Relaxed structures from a DFT study of interstitial Ta in MoS2 (P63/mmc)

They can include metastable forms and reference structures, such as a clean host or a free molecule. Learned potentials proposed many of the starting structures, and made any amorphous part.

A periodic cell (Mo18S36Ta, charge +1, atomic moments summing to 1.6 μB), relaxed in r2SCAN+rVV10:
55
Lattice="9.5196 0 0 4.7598 8.2442 0 0 0 12.4361" pbc="T T T"
S 6.325 3.649 1.43
S 7.94 6.466 1.432
S 4.728 0.936 1.527
S 7.938 0.912 1.488
S 1.622 0.989 1.546
S 9.496 3.672 1.461
S 4.761 6.445 1.456
S 11.129 6.389 1.506
S 3.147 3.653 1.557
Mo 6.346 1.827 3.04
Mo 9.476 1.851 3.047
Mo 4.791 4.607 2.998
Mo 7.878 4.633 2.972
Mo 6.356 7.334 2.997
Mo 9.522 7.318 3.033
Mo 12.71 7.325 3.045
Mo 11.042 4.523 3.06
Mo 3.197 1.864 3.158
S 9.348 3.721 4.525
S 4.811 0.884 4.627
S 7.915 0.909 4.601
S 6.369 3.694 4.552
S 4.798 6.43 4.568
S 7.926 6.434 4.569
S 11.114 6.391 4.584
S 1.57 0.846 4.738
S 3.552 3.688 4.853
Ta 11.096 3.033 5.76
S 3.16 1.833 7.747
S 6.357 1.839 7.724
S 9.58 1.86 7.732
S 11.123 4.516 7.747
S 9.52 7.319 7.719
S 12.716 7.323 7.72
S 4.779 4.579 7.764
S 7.941 4.574 7.755
S 6.358 7.322 7.755
Mo 1.606 0.907 9.32
Mo 4.785 0.909 9.277
Mo 7.949 0.914 9.264
Mo 3.211 3.651 9.328
Mo 6.361 3.661 9.305
Mo 9.516 3.663 9.329
Mo 4.771 6.415 9.305
Mo 7.951 6.41 9.299
Mo 11.124 6.423 9.262
S 6.366 1.809 10.836
S 11.123 4.592 10.844
S 9.551 7.327 10.834
S 12.687 7.335 10.832
S 3.205 1.81 10.86
S 9.518 1.814 10.851
S 4.778 4.582 10.872
S 7.932 4.582 10.869
S 6.358 7.318 10.862

A periodic cell (Mo18S36Ta, charge +1, atomic moments summing to 1.5 μB), relaxed in r2SCAN+rVV10:
55
Lattice="9.5196 0 0 4.7598 8.2442 0 0 0 12.4361" pbc="T T T"
S 7.907 0.912 1.526
S 3.157 3.614 1.524
S 6.341 3.628 1.521
S 9.474 3.629 1.509
S 4.768 6.41 1.519
S 11.066 6.413 1.529
S 1.58 0.889 1.554
S 4.726 0.885 1.561
S 7.918 6.408 1.558
Mo 11.055 4.542 3.028
Mo 4.758 4.56 3.04
Mo 12.684 7.319 3.048
Mo 3.148 1.791 3.119
Mo 6.319 1.805 3.098
Mo 9.493 1.807 3.09
Mo 7.908 4.553 3.088
Mo 6.331 7.309 3.118
Mo 9.487 7.31 3.126
S 7.914 0.89 4.64
S 6.318 3.648 4.636
S 9.502 3.644 4.629
S 3.152 3.691 4.61
S 4.703 6.367 4.631
S 11.137 6.363 4.623
S 1.555 0.899 4.667
S 4.744 0.898 4.676
S 7.91 6.378 4.666
Ta 12.419 5.246 6.446
S 3.131 1.833 7.83
S 6.316 1.832 7.847
S 4.817 4.62 7.8
S 6.341 7.349 7.849
S 9.477 7.325 7.833
S 12.708 7.357 7.792
S 9.459 1.821 7.878
S 10.916 4.507 7.925
S 7.877 4.559 7.887
Mo 1.561 0.926 9.404
Mo 4.74 0.924 9.399
Mo 7.878 0.917 9.427
Mo 6.31 3.635 9.437
Mo 3.114 3.678 9.39
Mo 4.759 6.436 9.405
Mo 7.905 6.424 9.405
Mo 11.052 6.401 9.403
Mo 9.418 3.624 9.466
S 3.157 1.857 10.942
S 4.703 4.587 10.943
S 12.654 7.303 10.945
S 6.305 1.818 10.978
S 9.472 1.783 10.993
S 7.857 4.592 10.996
S 11.049 4.568 10.972
S 6.324 7.34 10.962
S 9.5 7.338 10.952

A periodic cell (Mo18S36Ta, atomic moments summing to 0.8 μB), relaxed in r2SCAN+rVV10:
55
Lattice="9.5196 0 0 4.7598 8.2442 0 0 0 12.4361" pbc="T T T"
Ta 9.335 1.268 0.569
S 7.284 0.753 1.279
S 9.52 3.501 1.51
S 4.804 6.497 1.544
S 1.797 0.879 1.637
S 3.2 3.672 1.598
S 6.341 3.682 1.58
S 7.969 6.396 1.594
S 11.079 6.357 1.592
S 4.673 0.96 1.653
Mo 7.94 4.546 3.121
Mo 4.772 4.634 3.119
Mo 12.674 7.364 3.063
Mo 9.673 1.829 3.247
Mo 6.283 1.867 3.161
Mo 11.136 4.542 3.153
Mo 6.411 7.325 3.176
Mo 9.518 7.316 3.158
Mo 3.196 1.904 3.257
S 7.963 0.949 4.617
S 6.354 3.716 4.691
S 9.533 3.698 4.713
S 3.223 3.767 4.743
S 7.97 6.374 4.703
S 11.159 6.432 4.664
S 4.748 6.475 4.66
S 1.665 0.888 4.803
S 4.792 0.913 4.756
S 6.349 1.843 7.711
S 3.198 1.854 7.695
S 9.52 1.858 7.708
S 4.764 4.594 7.721
S 7.915 4.609 7.702
S 11.135 4.622 7.709
S 6.351 7.321 7.702
S 9.524 7.331 7.728
S 12.697 7.342 7.73
Mo 1.623 0.922 9.223
Mo 9.525 3.735 9.235
Mo 4.767 0.933 9.269
Mo 7.928 0.937 9.268
Mo 3.183 3.679 9.27
Mo 6.356 3.677 9.271
Mo 4.774 6.432 9.277
Mo 7.93 6.427 9.275
Mo 11.123 6.437 9.291
S 3.167 1.832 10.814
S 6.342 1.845 10.821
S 9.551 1.907 10.755
S 4.766 4.586 10.828
S 7.938 4.591 10.828
S 11.107 4.593 10.821
S 9.514 7.339 10.831
S 6.339 7.364 10.828
S 12.725 7.352 10.846

A periodic cell (Mo18S36Ta, atomic moments summing to 0.8 μB), relaxed in r2SCAN+rVV10:
55
Lattice="9.5196 0 0 4.7598 8.2442 0 0 0 12.4361" pbc="T T T"
S 1.565 0.93 1.53
S 4.728 0.919 1.512
S 7.931 0.908 1.518
S 3.155 3.682 1.512
S 6.324 3.667 1.517
S 9.523 3.675 1.5
S 4.745 6.434 1.533
S 11.094 6.445 1.536
S 7.919 6.452 1.512
Mo 7.938 4.604 3.029
Mo 3.153 1.847 3.075
Mo 6.325 1.799 3.053
Mo 9.493 1.85 3.077
Mo 4.725 4.592 3.07
Mo 11.086 4.595 3.071
Mo 6.332 7.336 3.083
Mo 9.491 7.344 3.09
Mo 12.683 7.337 3.096
S 1.568 0.942 4.632
S 4.742 0.939 4.633
S 7.917 0.93 4.636
S 6.359 3.634 4.571
S 3.149 3.682 4.621
S 9.496 3.698 4.616
S 7.903 6.402 4.64
S 11.088 6.43 4.638
S 4.776 6.414 4.654
Ta 6.204 4.369 6.789
S 4.148 4.698 7.546
S 6.334 2.044 7.743
S 3.151 1.797 7.818
S 9.549 1.812 7.838
S 6.408 7.182 7.77
S 9.558 7.34 7.84
S 12.665 7.381 7.813
S 11.04 4.534 7.892
S 8.18 4.617 7.898
Mo 4.77 0.953 9.348
Mo 4.729 6.363 9.307
Mo 1.598 0.833 9.355
Mo 7.967 0.95 9.382
Mo 3.127 3.61 9.41
Mo 8.031 6.41 9.436
Mo 11.128 6.431 9.389
Mo 9.579 3.578 9.499
Mo 6.484 3.697 9.486
S 3.171 1.756 10.929
S 6.362 1.812 10.929
S 4.78 4.549 10.876
S 6.331 7.242 10.895
S 12.747 7.322 10.903
S 9.58 7.382 10.948
S 9.564 1.712 10.976
S 8.027 4.583 11.04
S 11.152 4.59 11

A periodic cell (Mo18S36Ta, charge -1), relaxed in r2SCAN+rVV10:
55
Lattice="9.5196 0 0 4.7598 8.2442 0 0 0 12.4361" pbc="T T T"
S 1.586 0.929 1.545
S 9.506 3.68 1.537
S 4.749 6.408 1.538
S 7.926 6.414 1.536
S 11.091 6.413 1.538
S 4.746 0.938 1.564
S 7.908 0.922 1.557
S 3.179 3.651 1.557
S 6.319 3.655 1.561
Mo 3.158 1.833 3.127
Mo 6.323 1.834 3.128
Mo 9.509 1.847 3.083
Mo 4.744 4.584 3.108
Mo 7.913 4.572 3.096
Mo 11.094 4.569 3.096
Mo 6.334 7.33 3.083
Mo 9.504 7.341 3.095
Mo 12.683 7.319 3.088
S 7.928 6.41 4.638
S 11.084 6.408 4.638
S 1.511 0.89 4.687
S 4.746 0.913 4.687
S 7.995 0.883 4.691
S 3.161 3.673 4.678
S 6.333 3.672 4.674
S 9.507 3.671 4.652
S 4.757 6.446 4.664
Ta 9.451 0.099 6.759
S 12.463 7.114 7.505
S 6.511 7.189 7.517
S 3.163 1.88 7.832
S 6.364 1.863 7.836
S 9.532 2.092 7.776
S 4.75 4.593 7.799
S 7.933 4.646 7.848
S 9.5 7.344 7.843
S 11.068 4.621 7.863
Mo 4.721 6.521 9.244
Mo 4.765 0.942 9.359
Mo 1.507 1.024 9.357
Mo 8.023 0.985 9.355
Mo 3.164 3.715 9.378
Mo 6.364 3.72 9.383
Mo 7.94 6.455 9.42
Mo 11.079 6.455 9.414
Mo 9.489 3.788 9.459
S 6.261 7.404 10.842
S 3.162 1.856 10.902
S 6.355 1.859 10.904
S 4.756 4.68 10.866
S 12.731 7.398 10.863
S 9.506 1.918 10.95
S 11.136 4.64 10.985
S 7.88 4.658 10.985
S 9.509 7.398 10.958

A periodic cell (Mo18S36Ta, charge -1), relaxed in r2SCAN+rVV10:
55
Lattice="9.5196 0 0 4.7598 8.2442 0 0 0 12.4361" pbc="T T T"
Ta 3.042 1.826 0.401
S 11.112 6.424 1.64
S 1.45 0.809 1.658
S 7.899 0.929 1.671
S 4.733 0.977 1.675
S 3.231 3.676 1.682
S 6.357 3.672 1.662
S 9.56 3.653 1.673
S 4.761 6.383 1.685
S 7.941 6.426 1.674
Mo 9.487 1.8 3.233
Mo 6.352 1.867 3.245
Mo 7.954 4.574 3.203
Mo 11.126 4.616 3.224
Mo 9.539 7.316 3.225
Mo 12.679 7.325 3.215
Mo 4.802 4.574 3.265
Mo 6.327 7.291 3.257
Mo 3.157 1.838 3.373
S 1.553 0.891 4.815
S 4.789 0.901 4.796
S 7.922 0.905 4.791
S 3.179 3.707 4.812
S 6.404 3.683 4.802
S 9.535 3.666 4.766
S 4.746 6.415 4.8
S 7.962 6.398 4.775
S 11.118 6.426 4.781
S 3.18 1.835 7.604
S 6.391 1.847 7.637
S 9.489 1.845 7.647
S 4.805 4.601 7.64
S 11.064 4.6 7.642
S 6.34 7.294 7.641
S 9.523 7.284 7.638
S 7.936 4.578 7.681
S 12.69 7.327 7.684
Mo 1.557 0.9 9.136
Mo 4.813 0.889 9.127
Mo 3.178 3.724 9.125
Mo 7.937 0.923 9.23
Mo 6.35 3.659 9.224
Mo 9.527 3.659 9.225
Mo 4.769 6.413 9.225
Mo 7.933 6.423 9.222
Mo 11.098 6.407 9.224
S 3.201 1.848 10.593
S 6.317 1.813 10.767
S 9.555 1.816 10.776
S 4.735 4.563 10.762
S 7.93 4.581 10.784
S 11.131 4.561 10.768
S 12.687 7.323 10.784
S 6.348 7.362 10.767
S 9.518 7.353 10.764

A periodic cell (Mo18S36Ta, charge -1, atomic moments summing to 1.6 μB), relaxed in r2SCAN+rVV10:
55
Lattice="9.5196 0 0 4.7598 8.2442 0 0 0 12.4361" pbc="T T T"
S 1.584 0.923 1.546
S 7.921 0.918 1.547
S 9.502 3.678 1.544
S 4.749 6.404 1.543
S 7.923 6.417 1.535
S 11.086 6.418 1.54
S 4.749 0.949 1.571
S 3.168 3.657 1.553
S 6.318 3.653 1.557
Mo 3.15 1.839 3.123
Mo 6.347 1.831 3.111
Mo 9.511 1.834 3.09
Mo 4.741 4.571 3.105
Mo 7.904 4.585 3.097
Mo 11.098 4.575 3.096
Mo 6.339 7.323 3.086
Mo 9.495 7.338 3.095
Mo 12.682 7.321 3.09
S 9.503 3.676 4.646
S 7.927 6.414 4.642
S 11.08 6.411 4.638
S 1.522 0.888 4.687
S 4.75 0.921 4.675
S 7.998 0.869 4.708
S 3.153 3.677 4.676
S 6.337 3.669 4.67
S 4.754 6.443 4.664
Ta 9.462 0.103 6.748
S 12.484 7.109 7.514
S 6.513 7.193 7.512
S 3.164 1.88 7.83
S 6.365 1.864 7.833
S 9.526 2.087 7.804
S 4.75 4.581 7.802
S 9.495 7.35 7.839
S 7.929 4.647 7.851
S 11.076 4.626 7.861
Mo 4.716 6.502 9.253
Mo 4.764 0.945 9.359
Mo 1.508 1.025 9.354
Mo 8.02 0.991 9.357
Mo 3.164 3.713 9.378
Mo 6.361 3.713 9.383
Mo 7.933 6.459 9.42
Mo 11.076 6.462 9.408
Mo 9.499 3.796 9.456
S 6.258 7.402 10.842
S 3.159 1.857 10.904
S 6.356 1.856 10.905
S 9.51 1.923 10.95
S 4.757 4.674 10.873
S 12.723 7.396 10.862
S 11.137 4.649 10.982
S 7.881 4.657 10.982
S 9.503 7.4 10.953

A periodic cell (Mo18S36Ta, charge -3, atomic moments summing to 1.5 μB), relaxed in r2SCAN+rVV10:
55
Lattice="9.5196 0 0 4.7598 8.2442 0 0 0 12.4361" pbc="T T T"
S 1.599 0.923 1.641
S 4.723 0.933 1.623
S 7.92 0.904 1.617
S 6.304 3.678 1.619
S 9.539 3.676 1.637
S 4.751 6.371 1.627
S 7.929 6.41 1.614
S 11.101 6.377 1.631
S 3.142 3.656 1.775
Mo 6.324 1.836 3.172
Mo 9.502 1.829 3.18
Mo 7.922 4.569 3.18
Mo 6.329 7.319 3.181
Mo 9.524 7.332 3.186
Mo 12.684 7.302 3.18
Mo 3.165 1.764 3.271
Mo 4.789 4.596 3.258
Mo 11.042 4.615 3.276
S 7.918 0.91 4.718
S 7.93 6.411 4.724
S 1.531 0.891 4.762
S 4.792 0.896 4.762
S 6.368 3.647 4.762
S 9.468 3.637 4.768
S 3.16 3.656 4.787
S 4.759 6.437 4.766
S 11.091 6.453 4.771
S 3.184 1.834 7.618
S 6.362 1.835 7.621
S 9.487 1.826 7.592
S 7.951 4.609 7.603
S 11.106 4.612 7.619
S 6.361 7.339 7.611
S 9.522 7.336 7.627
S 12.692 7.351 7.63
S 4.747 4.583 7.651
Mo 1.562 0.954 9.14
Mo 9.533 3.639 9.136
Mo 3.142 3.662 9.129
Mo 4.782 0.926 9.165
Mo 7.936 0.932 9.192
Mo 6.391 3.668 9.15
Mo 7.952 6.434 9.186
Mo 11.118 6.449 9.172
Mo 4.775 6.461 9.156
S 6.345 1.853 10.743
S 7.972 4.571 10.71
S 9.518 7.344 10.742
S 12.703 7.339 10.748
S 6.354 7.376 10.716
S 3.163 1.777 10.806
S 9.524 1.846 10.751
S 11.035 4.619 10.827
S 5.011 4.718 10.878
Ta 3.292 3.733 11.961

A periodic cell (Mo18S36Ta, charge -3, atomic moments summing to 1.7 μB), relaxed in r2SCAN+rVV10:
55
Lattice="9.5196 0 0 4.7598 8.2442 0 0 0 12.4361" pbc="T T T"
Ta 6.489 5.45 0.551
S 4.671 6.571 1.345
S 8.18 6.731 1.33
S 6.316 3.399 1.477
S 7.993 0.898 1.638
S 1.641 0.969 1.594
S 3.198 3.66 1.605
S 9.516 3.704 1.64
S 11.177 6.448 1.644
S 4.857 0.919 1.679
Mo 4.859 4.493 3.123
Mo 7.825 4.649 3.116
Mo 6.47 7.323 3.075
Mo 3.22 1.84 3.172
Mo 9.546 1.818 3.183
Mo 11.141 4.609 3.155
Mo 9.609 7.332 3.232
Mo 12.736 7.343 3.223
Mo 6.459 1.764 3.268
S 4.891 6.369 4.626
S 1.643 0.894 4.691
S 3.228 3.693 4.692
S 6.411 3.651 4.72
S 9.524 3.701 4.679
S 7.964 6.409 4.689
S 4.8 0.917 4.781
S 8.042 0.892 4.793
S 11.18 6.382 4.765
S 6.366 1.829 7.764
S 3.177 1.852 7.782
S 9.552 1.854 7.789
S 4.768 4.587 7.764
S 7.938 4.589 7.783
S 11.119 4.571 7.777
S 9.551 7.345 7.763
S 12.708 7.343 7.764
S 6.347 7.353 7.772
Mo 1.607 0.938 9.335
Mo 4.775 0.941 9.322
Mo 7.961 0.934 9.33
Mo 3.189 3.679 9.338
Mo 6.341 3.657 9.318
Mo 9.534 3.679 9.321
Mo 4.764 6.418 9.316
Mo 7.946 6.446 9.306
Mo 11.14 6.41 9.318
S 3.193 1.842 10.902
S 6.361 1.831 10.879
S 9.532 1.852 10.898
S 4.82 4.61 10.917
S 11.113 4.592 10.904
S 6.358 7.287 10.897
S 9.553 7.34 10.858
S 12.701 7.339 10.876
S 7.841 4.669 10.973

A periodic cell (Mo18S36Ta, charge +1, atomic moments summing to 1.7 μB), relaxed in r2SCAN+rVV10:
55
Lattice="9.5196 0 0 4.7598 8.2442 0 0 0 12.4361" pbc="T T T"
S 9.51 3.676 1.548
S 7.93 6.414 1.546
S 11.095 6.418 1.547
S 1.59 0.929 1.564
S 4.745 0.941 1.578
S 7.906 0.922 1.57
S 3.175 3.651 1.571
S 6.323 3.655 1.571
S 4.748 6.399 1.553
Mo 3.161 1.833 3.147
Mo 6.321 1.835 3.144
Mo 9.508 1.845 3.097
Mo 4.745 4.572 3.128
Mo 7.918 4.578 3.109
Mo 11.096 4.578 3.106
Mo 6.336 7.319 3.092
Mo 9.506 7.337 3.106
Mo 12.68 7.313 3.102
S 1.528 0.887 4.684
S 4.747 0.911 4.692
S 7.966 0.896 4.678
S 3.157 3.675 4.686
S 6.344 3.676 4.686
S 9.511 3.676 4.658
S 4.764 6.434 4.67
S 7.926 6.413 4.654
S 11.086 6.409 4.652
Ta 9.399 0.124 6.705
S 12.466 7.101 7.525
S 6.469 7.291 7.646
S 3.184 1.892 7.795
S 6.348 1.869 7.811
S 9.529 2.094 7.786
S 4.757 4.573 7.772
S 7.928 4.644 7.839
S 9.499 7.349 7.836
S 11.065 4.634 7.851
Mo 4.74 6.474 9.232
Mo 1.56 1.002 9.32
Mo 8.014 0.99 9.314
Mo 4.751 0.951 9.352
Mo 3.167 3.716 9.355
Mo 6.347 3.711 9.364
Mo 9.505 3.785 9.445
Mo 7.942 6.457 9.413
Mo 11.074 6.459 9.409
S 6.269 7.391 10.848
S 12.741 7.402 10.834
S 3.153 1.867 10.891
S 6.36 1.851 10.884
S 9.518 1.893 10.919
S 4.75 4.666 10.863
S 7.88 4.643 10.972
S 11.135 4.641 10.973
S 9.505 7.401 10.954

A periodic cell (Mo38S76Ta, charge -3, atomic moments summing to 1.6 μB), relaxed in r2SCAN+rVV10:
115
Lattice="-11.1062 -8.2442 0 1.5866 -13.7404 0 -3.1732 -5.4962 12.4361" pbc="T T T"
Ta -8.091 -6.883 0.626
S -8.528 -21.237 1.336
S -6.376 -18.432 1.52
S -9.55 -18.315 1.636
S -7.92 -15.581 1.623
S -4.754 -15.606 1.649
S -9.51 -12.809 1.628
S -6.337 -12.813 1.63
S -11.161 -10.117 1.629
S -7.902 -10.022 1.613
S 0.011 -7.319 1.645
S -1.603 -15.583 1.652
S -3.188 -12.829 1.656
S -0.13 -12.815 1.67
S -4.707 -10.086 1.667
S -1.589 -10.073 1.675
S -6.125 -7.404 1.665
S -3.132 -7.309 1.71
S -4.743 -4.595 1.661
S -1.587 -4.59 1.657
Mo -9.56 -9.138 3.127
Mo -9.623 -20.126 3.207
Mo -7.948 -17.419 3.18
Mo -4.743 -17.426 3.232
Mo -6.344 -14.655 3.181
Mo -3.183 -14.66 3.209
Mo -0.029 -14.658 3.207
Mo -9.498 -14.648 3.185
Mo -11.105 -11.91 3.199
Mo -7.925 -11.886 3.177
Mo -4.757 -11.916 3.213
Mo -1.63 -11.908 3.245
Mo -6.272 -9.182 3.236
Mo -3.144 -9.163 3.243
Mo 0.006 -9.142 3.213
Mo -1.54 -6.404 3.235
Mo -3.167 -3.664 3.219
Mo -6.141 -20.14 3.319
Mo -4.692 -6.377 3.303
S -7.899 -21.029 4.646
S -7.919 -15.577 4.734
S -9.495 -12.811 4.737
S -6.366 -12.824 4.742
S -11.083 -10.053 4.73
S -7.957 -10.042 4.717
S -9.515 -18.307 4.756
S -6.355 -18.285 4.774
S -3.148 -18.28 4.815
S -11.053 -15.556 4.772
S -4.774 -15.571 4.755
S -1.597 -15.572 4.77
S -3.203 -12.845 4.786
S -0.032 -12.836 4.787
S -4.728 -10.104 4.795
S -1.562 -10.069 4.794
S -3.099 -7.332 4.817
S -1.566 -4.561 4.776
S -6.238 -7.376 4.855
S -9.512 -14.7 7.747
S -11.137 -22.875 7.759
S -9.521 -20.151 7.799
S -6.34 -20.154 7.806
S -11.115 -17.429 7.809
S -7.937 -17.42 7.814
S -4.77 -17.413 7.81
S -1.613 -17.405 7.781
S -12.701 -14.697 7.77
S -6.352 -14.672 7.805
S -3.197 -14.654 7.802
S -11.114 -11.906 7.755
S -7.894 -11.905 7.756
S -4.756 -11.911 7.813
S -1.6 -11.907 7.814
S -6.339 -9.166 7.811
S -3.181 -9.171 7.822
S -9.489 -9.131 7.753
S -4.76 -6.427 7.81
Mo -9.52 -23.749 9.273
Mo -11.098 -15.571 9.341
Mo -1.595 -15.561 9.338
Mo -12.72 -12.872 9.302
Mo -9.479 -12.862 9.263
Mo -7.945 -10.085 9.336
Mo -11.108 -21.075 9.353
Mo -7.928 -21.071 9.351
Mo -12.704 -18.328 9.376
Mo -9.524 -18.333 9.366
Mo -6.351 -18.332 9.37
Mo -3.181 -18.333 9.355
Mo -7.951 -15.577 9.353
Mo -4.767 -15.579 9.364
Mo -6.346 -12.835 9.352
Mo -3.182 -12.837 9.372
Mo -4.766 -10.085 9.376
Mo -6.349 -7.337 9.368
Mo -3.165 -7.335 9.366
S -11.083 -11.869 10.801
S -11.094 -22.917 10.887
S -7.949 -22.908 10.889
S -12.693 -20.164 10.928
S -9.521 -20.167 10.918
S -6.353 -20.164 10.927
S -11.106 -17.4 10.918
S -7.944 -17.406 10.924
S -4.761 -17.413 10.923
S -1.577 -17.405 10.872
S -12.663 -14.653 10.917
S -6.359 -14.663 10.918
S -3.174 -14.67 10.921
S -9.539 -14.619 10.902
S -7.955 -11.931 10.879
S -4.773 -11.921 10.928
S -6.371 -9.177 10.918
S -3.179 -9.164 10.935
S -4.759 -6.416 10.928

A periodic cell (Mo38S76Ta, charge +3, atomic moments summing to 1.6 μB), relaxed in r2SCAN+rVV10:
115
Lattice="-11.1062 -8.2442 0 1.5866 -13.7404 0 -3.1732 -5.4962 12.4361" pbc="T T T"
Ta -0.001 0 -0.001
S -7.897 -21.049 1.584
S -9.514 -18.307 1.568
S -6.324 -18.296 1.566
S -7.923 -15.576 1.566
S -4.754 -15.558 1.567
S -1.593 -15.57 1.569
S -9.51 -12.846 1.566
S -6.355 -12.821 1.567
S -3.199 -12.812 1.565
S -0.032 -12.802 1.584
S -11.103 -10.11 1.589
S -7.923 -10.078 1.571
S -4.768 -10.066 1.566
S -1.602 -10.054 1.564
S -6.321 -7.318 1.566
S -3.172 -7.324 1.563
S 0.002 -7.335 1.564
S -4.748 -4.569 1.565
S -1.591 -4.598 1.565
Mo -9.517 -20.123 3.14
Mo -6.313 -20.129 3.12
Mo -7.924 -17.402 3.124
Mo -4.748 -17.389 3.121
Mo -9.514 -14.666 3.12
Mo -6.345 -14.652 3.123
Mo -0.02 -14.663 3.143
Mo -3.172 -14.644 3.125
Mo -11.104 -11.942 3.121
Mo -7.937 -11.909 3.126
Mo -4.772 -11.9 3.122
Mo -1.618 -11.885 3.119
Mo -9.496 -9.169 3.145
Mo -6.347 -9.15 3.126
Mo -0.001 -9.16 3.122
Mo -3.179 -9.149 3.121
Mo -4.749 -6.403 3.121
Mo -1.586 -6.417 3.12
Mo -3.165 -3.66 3.125
S -7.914 -21.053 4.678
S -9.515 -18.314 4.687
S -6.327 -18.31 4.679
S -3.164 -18.311 4.679
S -11.105 -15.577 4.677
S -7.927 -15.574 4.679
S -4.755 -15.561 4.68
S -1.587 -15.567 4.689
S -9.522 -12.841 4.681
S -6.351 -12.822 4.681
S -3.185 -12.807 4.68
S -0.015 -12.81 4.677
S -11.105 -10.092 4.679
S -7.929 -10.075 4.691
S -4.764 -10.067 4.679
S -1.598 -10.068 4.68
S -6.334 -7.312 4.68
S -3.171 -7.324 4.68
S -1.582 -4.592 4.681
S -4.764 -17.406 7.744
S -11.106 -11.914 7.746
S -3.178 -9.167 7.748
S -11.112 -22.889 7.755
S -9.522 -20.157 7.755
S -6.359 -20.169 7.755
S -11.095 -17.413 7.755
S -7.929 -17.413 7.756
S -1.588 -17.389 7.756
S -12.678 -14.671 7.758
S -9.508 -14.674 7.755
S -6.342 -14.659 7.755
S -3.171 -14.64 7.755
S -7.938 -11.92 7.755
S -4.767 -11.907 7.756
S -1.589 -11.904 7.758
S -9.529 -9.17 7.756
S -6.367 -9.171 7.755
S -4.779 -6.428 7.757
Mo -9.528 -23.821 9.311
Mo -11.107 -21.064 9.315
Mo -7.944 -21.078 9.314
Mo -12.692 -18.321 9.313
Mo -9.514 -18.331 9.314
Mo -6.346 -18.331 9.309
Mo -3.198 -18.312 9.29
Mo -11.076 -15.596 9.316
Mo -7.921 -15.581 9.314
Mo -4.756 -15.572 9.309
Mo -1.589 -15.539 9.314
Mo -12.673 -12.818 9.292
Mo -9.521 -12.837 9.31
Mo -6.348 -12.829 9.312
Mo -3.179 -12.815 9.315
Mo -7.946 -10.091 9.313
Mo -4.769 -10.079 9.311
Mo -6.38 -7.352 9.315
Mo -3.176 -7.357 9.295
S -1.59 -17.371 10.846
S -11.102 -22.883 10.87
S -7.945 -22.912 10.87
S -9.521 -20.157 10.872
S -6.372 -20.162 10.869
S -12.695 -20.146 10.871
S -11.091 -17.427 10.871
S -7.925 -17.415 10.869
S -4.77 -17.403 10.864
S -12.661 -14.679 10.851
S -9.494 -14.669 10.87
S -6.338 -14.66 10.868
S -3.184 -14.635 10.869
S -11.1 -11.91 10.866
S -7.939 -11.923 10.868
S -4.77 -11.905 10.869
S -6.369 -9.185 10.869
S -3.179 -9.174 10.867
S -4.796 -6.432 10.851
